Relaxed structures: Ba2ZrTiO6

In Ba2ZrTiO6, every Ba atom was replaced by Ca, Ge, Sr or Sn. Each began in the structure of Ba2ZrTiO6, and the atoms and the lattice relaxed within its symmetry.

Ca2ZrTiO6 (P4mm), unstable to distortion according to a learned potential, relaxed in PBE (VASP):
{"group": "P4mm", "cell": {"a": 5.516, "c": 4.505}, "sites": [["Ca", "2c", 0, 0.5, 0.1098], ["O", "1a", 0, 0, 0.9567], ["O", "1b", 0.5, 0.5, 0.9147], ["O", "4d", 0.2578, 0.2578, 0.413], ["Ti", "1b", 0.5, 0.5, 0.5231], ["Zr", "1a", 0, 0, 0.5201]]}

Ge2ZrTiO6 (P4mm), unstable to distortion according to a learned potential, relaxed in PBE (VASP):
{"group": "P4mm", "cell": {"a": 5.468, "c": 4.634}, "sites": [["Ge", "2c", 0, 0.5, 0.1456], ["O", "1a", 0, 0, 0.9503], ["O", "1b", 0.5, 0.5, 0.896], ["O", "4d", 0.2569, 0.2569, 0.3946], ["Ti", "1b", 0.5, 0.5, 0.5282], ["Zr", "1a", 0, 0, 0.542]]}

Sr2ZrTiO6 (P4mm), held on the lattice of Ba2ZrTiO6, relaxed in PBE (VASP):
{"group": "P4mm", "cell": {"a": 5.797, "c": 4.235}, "sites": [["O", "1a", 0, 0, 0.9703], ["O", "1b", 0.5, 0.5, 0.9395], ["O", "4d", 0.2578, 0.2578, 0.4486], ["Sr", "2c", 0, 0.5, 0.0382], ["Ti", "1b", 0.5, 0.5, 0.5169], ["Zr", "1a", 0, 0, 0.4886]]}
